TaNb2MoC2 (P3m1)

TaNb2MoC2 was modelled from TaNb2VC2 (P3m1; itself made from Nb2C by substitution) by replacing V by Mo.

We optimised the atoms and lattice with plane-wave PBE in VASP, keeping the symmetry. For comparison we relaxed it with the machine-learned potential PET-OMAD-S.

Computing times, on virtual CPUs of a shared server
Method | k-points | One run
PBE (VASP) | 15×15×4 | 3.9 min on 1 CPU
PET-OMAD-S | n/a | under 1 s on 1 CPU
One run is the wall time to compute the 6-atom cell from scratch, at fixed geometry with those k-points, plus any analysis of its bands, orbitals and charges, which differs between methods.

The density of states is a broadened average over interpolated bands, and can be 20% or more from the value at the Fermi level itself. The formation energy's elemental references include diamond-cubic C.

The crystal is trigonal (P3m1). Its primitive cell in POSCAR format:
TaNb2MoC2
1.0
3.1187 0 0
-1.5593 2.7009 0
0 0 9.7595
C Mo Nb Ta
2 1 2 1
Direct
0.3333 0.6667 0.9936
0.3333 0.6667 0.5024
0 0 0.8769
0.6667 0.3333 0.1208
0.6667 0.3333 0.631
0 0 0.3753

At 0 K, PET-OMAD-S finds no imaginary vibration in a supercell of 24 atoms.

Property | Method and value
Formation energy (eV/atom) | PBE gives −0.487, PET-OMAD-S gives −0.484
Volume per atom (Å³) | PBE gives 13.70, PET-OMAD-S gives 13.34
Bulk modulus (GPa) | PET-OMAD-S gives 222
Density of states at E_F (states/eV per atom) | PBE gives 0.36

It has no band gap in PBE, and the states at the Fermi level are mainly Nb d, Mo d and Ta d.